Relaxed structures: CaMnO3

In CaMnO3, every Ca atom was replaced by Mg, Sr, Cd or Ba. Each began in the structure of CaMnO3, and the atoms and the lattice relaxed within its symmetry.

MgMnO3 (I4/mcm), spin-polarized, unstable to distortion according to a learned potential, relaxed in PBE (VASP):
{"group": "I4/mcm", "cell": {"a": 5.171, "c": 7.256}, "sites": [["Mg", "4b", 0, 0.5, 0.25], ["Mn", "4c", 0, 0, 0], ["O", "4a", 0, 0, 0.25], ["O", "8h", 0.1684, 0.3316, 0]]}

SrMnO3 (I4/mcm), spin-polarized, relaxed in PBE (VASP):
{"group": "I4/mcm", "cell": {"a": 5.408, "c": 7.673}, "sites": [["Mn", "4c", 0, 0, 0], ["O", "4a", 0, 0, 0.25], ["O", "8h", 0.2356, 0.2644, 0], ["Sr", "4b", 0, 0.5, 0.25]]}

CdMnO3 (I4/mcm), spin-polarized, unstable to distortion according to a learned potential, relaxed in PBE (VASP) (doubtful):
{"group": "I4/mcm", "cell": {"a": 5.31, "c": 7.503}, "sites": [["Cd", "4b", 0, 0.5, 0.25], ["Mn", "4c", 0, 0, 0], ["O", "4a", 0, 0, 0.25], ["O", "8h", 0.1836, 0.3164, 0]]}

BaMnO3 (Pm-3m), spin-polarized, relaxed in PBE (VASP):
{"group": "Pm-3m", "cell": {"a": 3.925}, "sites": [["Ba", "1b", 0.5, 0.5, 0.5], ["Mn", "1a", 0, 0, 0], ["O", "3d", 0, 0, 0.5]]}

SrMnO3 (I4/mcm), held on the lattice of CaMnO3, spin-polarized, relaxed in PBE (VASP):
{"group": "I4/mcm", "cell": {"a": 5.253, "c": 7.636}, "sites": [["Mn", "4c", 0, 0, 0], ["O", "4a", 0, 0, 0.25], ["O", "8h", 0.23, 0.27, 0], ["Sr", "4b", 0, 0.5, 0.25]]}
